Relaxed structures: Hf3NbN4

The Nb and Hf atoms of Hf3NbN4 were arranged in different patterns on the sites that they share. All patterns used one cell of 16 atoms with 8 of these sites, and the atoms and the lattice relaxed.

Hf3NbN4 (P-1), C2/m order with 42% unlike pairs, relaxed in PBE (VASP):
{"group": "P-1", "cell": {"a": 3.18, "b": 5.497, "c": 5.578, "alpha": 79.89, "beta": 89.99, "gamma": 73.22}, "sites": [["Hf", "1f", 0.5, 0, 0.5], ["Hf", "2i", 0.2582, 0.4833, 0.7589], ["N", "2i", 0.1273, 0.7453, 0.3862], ["N", "2i", 0.3716, 0.2572, 0.1339], ["Nb", "1a", 0, 0, 0]]}

Hf3NbN4 (C2/m), C2/m order with 46% unlike pairs, relaxed in PBE (VASP):
{"group": "C2/m", "cell": {"a": 11.072, "b": 6.416, "c": 5.501, "beta": 109.88}, "sites": [["Hf", "4i", 0.1289, 0, 0.7591], ["Hf", "8j", 0.1244, 0.2549, 0.2542], ["N", "2a", 0, 0, 0], ["N", "2b", 0, 0.5, 0], ["N", "4e", 0.25, 0.25, 0], ["N", "4h", 0, 0.2346, 0.5], ["N", "4i", 0.2459, 0, 0.5023], ["Nb", "4i", 0.1172, 0.5, 0.7219]]}

Hf3NbN4 (P2/m), relaxed in PBE (VASP):
{"group": "P2/m", "cell": {"a": 5.525, "b": 3.187, "c": 5.525, "beta": 109.56}, "sites": [["Hf", "1b", 0, 0.5, 0], ["Hf", "1c", 0, 0, 0.5], ["Hf", "1d", 0.5, 0, 0], ["N", "2m", 0.2436, 0, 0.2438], ["N", "2n", 0.2459, 0.5, 0.754], ["Nb", "1h", 0.5, 0.5, 0.5]]}
